Computed properties of Na3VS3Se (R3m)

This crystal was derived from Ag3VS3Se (R3m) by replacing Ag by Na.

HSE06: hybrid DFT (our DFT code), gave the structure
r2SCAN: meta-GGA DFT (our DFT code), relaxed for itself
r2SCAN+SOC: meta-GGA DFT (our DFT code), relaxed for itself

Computing times, on virtual CPUs of a shared AMD EPYC server
Method | k-points | One run
HSE06 (our DFT code) | 4×4×4 | 86 s on 2 CPUs
r2SCAN (our DFT code) | 4×4×4 | 59 s on 1 CPU
r2SCAN+SOC (our DFT code) | 4×4×4 | 51 s on 2 CPUs
DSH (VASP) | 2×2×2 | not given
One run is the wall time to compute the 8-atom cell from scratch, at fixed geometry with those k-points, plus any analysis of its bands, orbitals and charges, which differs between methods. One run of DSH (VASP) leaves out the run for its permittivity.

The formation energy's elemental references include the S8 molecule.

Band gap (eV): HSE06 gives 2.94, r2SCAN gives 2.12, r2SCAN+SOC gives 2.06
Formation energy (eV/atom): HSE06 gives −1.106, r2SCAN gives −1.160, r2SCAN+SOC gives −1.160
Volume per atom (Å³): HSE06 gives 40.71, r2SCAN gives 40.32, r2SCAN+SOC gives 40.31
Harmonic-mean electron mass (m_e): r2SCAN gives 3.064, r2SCAN+SOC gives 3.065

In HSE06 the gap is indirect. The hybrid DSH in the program VASP disagrees on the band gap, giving 5.56 eV. Local-orbital PBEsol in the program CP2K has no result, as it failed a test of convergence.

At 0 K, HSE06 finds no imaginary vibration at the zone centre.

The crystal is trigonal (R3m). Its primitive cell in extended XYZ format, in Å:
8
Lattice="4.9366 2.8502 3.8579 -4.9366 2.8502 3.8579 0 -5.7003 3.8579" pbc="T T T"
S 3.189 -1.841 8.95
S 0 3.683 8.95
S -3.189 -1.841 8.95
V 0 0 1.95
Se 0 0 4.238
Na -2.496 1.441 3.883
Na 0 -2.882 3.883
Na 2.496 1.441 3.883